Crystal record: WNi3MgZn (I4/mmm)

This crystal was derived from WNi3Zn2 (P4/mmm) by replacing 50% of the Zn by Mg in an ordered pattern.

Our DFT code relaxed the cell in r2SCAN, with our DFT code's soft PAW datasets, plane waves to 500 eV, Gaussian smearing of 0.1 eV. A copy was also relaxed with the hybrid HSE06 (our DFT code), PBEsol (our DFT code) and the machine-learned potential MACE-MPA-0.

Computing times, on virtual CPUs of a shared AMD EPYC server
Method | k-points | One run
r2SCAN (our DFT code) | 8×8×8 | 80 s on 1 CPU
r2SCAN (VASP) | 8×8×8 | not given
PBEsol (our DFT code) | 8×8×8 | 61 s on 1 CPU
r2SCAN+rVV10 (our DFT code) | 8×8×8 | 60 s on 1 CPU
MS-B86bl (VASP) | 8×8×8 | not given
HSE06 (our DFT code) | 8×8×8 | 41 s on 16 CPUs
MACE-MPA-0 | n/a | under 1 s on 1 CPU
One run is the wall time to compute the 12-atom cell from scratch, at fixed geometry with those k-points, plus any analysis of its bands, orbitals and charges, which differs between methods.

The properties listed below are for a state with no moment on Ni. HSE06 tends to make a metal's bands too wide and its moments too large, so a GGA is often nearer to measurement. The density of states is a broadened average over interpolated bands, and can be 20% or more from the value at the Fermi level itself. The k-mesh alone can make changes of about 3% in the density of states, so its trend here is hardly resolved.

Tetragonal, I4/mmm (No. 139), with a = 3.799 Å, c = 21.026 Å
Ni 4d (0, 1/2, 1/4), 8g (0, 1/2, 0.0849)
Mg 4e (0, 0, 0.1685)
Zn 4e (0, 0, 0.3305)
W 2a (0, 0, 0), 2b (0, 0, 1/2)

Property | r2SCAN | HSE06 | PBEsol | MACE-MPA-0
Formation energy (eV/atom) | −0.093 | −0.069 | −0.137 | −0.125
Volume per atom (Å³) | 12.64 | 12.68 | 12.55 | 13.10
Bulk modulus (GPa) | n/a | n/a | 164 | 133
Density of states within 0.4 eV of E_F (states/eV per atom) | 0.52 | 0.38 | 0.54 | n/a
Shear modulus (GPa) | n/a | n/a | 83 | 62
Debye temperature from elasticity (K) | n/a | n/a | 412 | 360

It has no band gap in r2SCAN, and the states at the Fermi level are mainly Ni d and W d. It has none in HSE06 either.

At 0 K, r2SCAN finds no imaginary vibration at the zone centre. Its r2SCAN energy of mixing from WNi3Zn2 and WNi3Mg2 in the P4/mmm structure is −14 meV/atom.